Relaxed structures: Hf3TiO8

Hydrostatic pressure was applied to Hf3TiO8. The atoms and the lattice relaxed at each pressure.

Hf3TiO8 (Pmmm), unstable to distortion according to a learned potential, relaxed in r2SCAN (VASP):
{"group": "Pmmm", "cell": {"a": 3.532, "b": 4.981, "c": 7.025}, "sites": [["Hf", "1c", 0, 0, 0.5], ["Hf", "2t", 0.5, 0.5, 0.2449], ["O", "2o", 0.5, 0.2414, 0], ["O", "2p", 0.5, 0.2511, 0.5], ["O", "4u", 0, 0.2469, 0.2432], ["Ti", "1a", 0, 0, 0]]}

Hf3TiO8 (Pmmm), unstable to distortion according to a learned potential, relaxed in PBEsol (Quantum ESPRESSO):
{"group": "Pmmm", "cell": {"a": 3.533, "b": 4.979, "c": 7.018}, "sites": [["Hf", "1c", 0, 0, 0.5], ["Hf", "2t", 0.5, 0.5, 0.2443], ["O", "2o", 0.5, 0.2397, 0], ["O", "2p", 0.5, 0.2513, 0.5], ["O", "4u", 0, 0.2464, 0.2421], ["Ti", "1a", 0, 0, 0]]}

Hf3TiO8 (Pmmm), unstable to distortion according to a learned potential, relaxed in rev-vdW-DF2 (CP2K):
{"group": "Pmmm", "cell": {"a": 3.539, "b": 4.989, "c": 7.037}, "sites": [["Hf", "1c", 0, 0, 0.5], ["Hf", "2t", 0.5, 0.5, 0.2449], ["O", "2o", 0.5, 0.2416, 0], ["O", "2p", 0.5, 0.251, 0.5], ["O", "4u", 0, 0.2473, 0.2435], ["Ti", "1a", 0, 0, 0]]}

Hf3TiO8 (Pmmm), at 1.5 GPa, relaxed in r2SCAN (VASP):
{"group": "Pmmm", "cell": {"a": 3.526, "b": 4.972, "c": 7.012}, "sites": [["Hf", "1c", 0, 0, 0.5], ["Hf", "2t", 0.5, 0.5, 0.2449], ["O", "2o", 0.5, 0.2412, 0], ["O", "2p", 0.5, 0.2511, 0.5], ["O", "4u", 0, 0.2469, 0.2431], ["Ti", "1a", 0, 0, 0]]}

Hf3TiO8 (Pmmm), at 1.5 GPa, relaxed in PBEsol (Quantum ESPRESSO):
{"group": "Pmmm", "cell": {"a": 3.527, "b": 4.97, "c": 7.004}, "sites": [["Hf", "1c", 0, 0, 0.5], ["Hf", "2t", 0.5, 0.5, 0.2443], ["O", "2o", 0.5, 0.2395, 0], ["O", "2p", 0.5, 0.2513, 0.5], ["O", "4u", 0, 0.2464, 0.2421], ["Ti", "1a", 0, 0, 0]]}

Hf3TiO8 (Pmmm), at 1.5 GPa, relaxed in rev-vdW-DF2 (CP2K):
{"group": "Pmmm", "cell": {"a": 3.53, "b": 4.979, "c": 7.027}, "sites": [["Hf", "1c", 0, 0, 0.5], ["Hf", "2t", 0.5, 0.5, 0.2449], ["O", "2o", 0.5, 0.2418, 0], ["O", "2p", 0.5, 0.2513, 0.5], ["O", "4u", 0, 0.2469, 0.2434], ["Ti", "1a", 0, 0, 0]]}

Hf3TiO8 (Pmmm), at 3 GPa, relaxed in r2SCAN (VASP):
{"group": "Pmmm", "cell": {"a": 3.52, "b": 4.963, "c": 7.0}, "sites": [["Hf", "1c", 0, 0, 0.5], ["Hf", "2t", 0.5, 0.5, 0.2449], ["O", "2o", 0.5, 0.2411, 0], ["O", "2p", 0.5, 0.2512, 0.5], ["O", "4u", 0, 0.2469, 0.2431], ["Ti", "1a", 0, 0, 0]]}

Hf3TiO8 (Pmmm), at 3 GPa, relaxed in PBEsol (Quantum ESPRESSO):
{"group": "Pmmm", "cell": {"a": 3.52, "b": 4.961, "c": 6.991}, "sites": [["Hf", "1c", 0, 0, 0.5], ["Hf", "2t", 0.5, 0.5, 0.2443], ["O", "2o", 0.5, 0.2394, 0], ["O", "2p", 0.5, 0.2513, 0.5], ["O", "4u", 0, 0.2464, 0.242], ["Ti", "1a", 0, 0, 0]]}

Hf3TiO8 (Pmmm), at 3 GPa, relaxed in rev-vdW-DF2 (CP2K):
{"group": "Pmmm", "cell": {"a": 3.523, "b": 4.97, "c": 7.014}, "sites": [["Hf", "1c", 0, 0, 0.5], ["Hf", "2t", 0.5, 0.5, 0.245], ["O", "2o", 0.5, 0.2417, 0], ["O", "2p", 0.5, 0.2514, 0.5], ["O", "4u", 0, 0.2469, 0.2434], ["Ti", "1a", 0, 0, 0]]}

Hf3TiO8 (Pmmm), at 4.5 GPa, relaxed in r2SCAN (VASP):
{"group": "Pmmm", "cell": {"a": 3.513, "b": 4.955, "c": 6.988}, "sites": [["Hf", "1c", 0, 0, 0.5], ["Hf", "2t", 0.5, 0.5, 0.2449], ["O", "2o", 0.5, 0.241, 0], ["O", "2p", 0.5, 0.2512, 0.5], ["O", "4u", 0, 0.2468, 0.243], ["Ti", "1a", 0, 0, 0]]}

Hf3TiO8 (Pmmm), at 4.5 GPa, relaxed in PBEsol (Quantum ESPRESSO):
{"group": "Pmmm", "cell": {"a": 3.514, "b": 4.953, "c": 6.979}, "sites": [["Hf", "1c", 0, 0, 0.5], ["Hf", "2t", 0.5, 0.5, 0.2443], ["O", "2o", 0.5, 0.2392, 0], ["O", "2p", 0.5, 0.2514, 0.5], ["O", "4u", 0, 0.2463, 0.242], ["Ti", "1a", 0, 0, 0]]}

Hf3TiO8 (Pmmm), at 4.5 GPa, relaxed in rev-vdW-DF2 (CP2K):
{"group": "Pmmm", "cell": {"a": 3.516, "b": 4.961, "c": 7.001}, "sites": [["Hf", "1c", 0, 0, 0.5], ["Hf", "2t", 0.5, 0.5, 0.245], ["O", "2o", 0.5, 0.2415, 0], ["O", "2p", 0.5, 0.2514, 0.5], ["O", "4u", 0, 0.2469, 0.2433], ["Ti", "1a", 0, 0, 0]]}
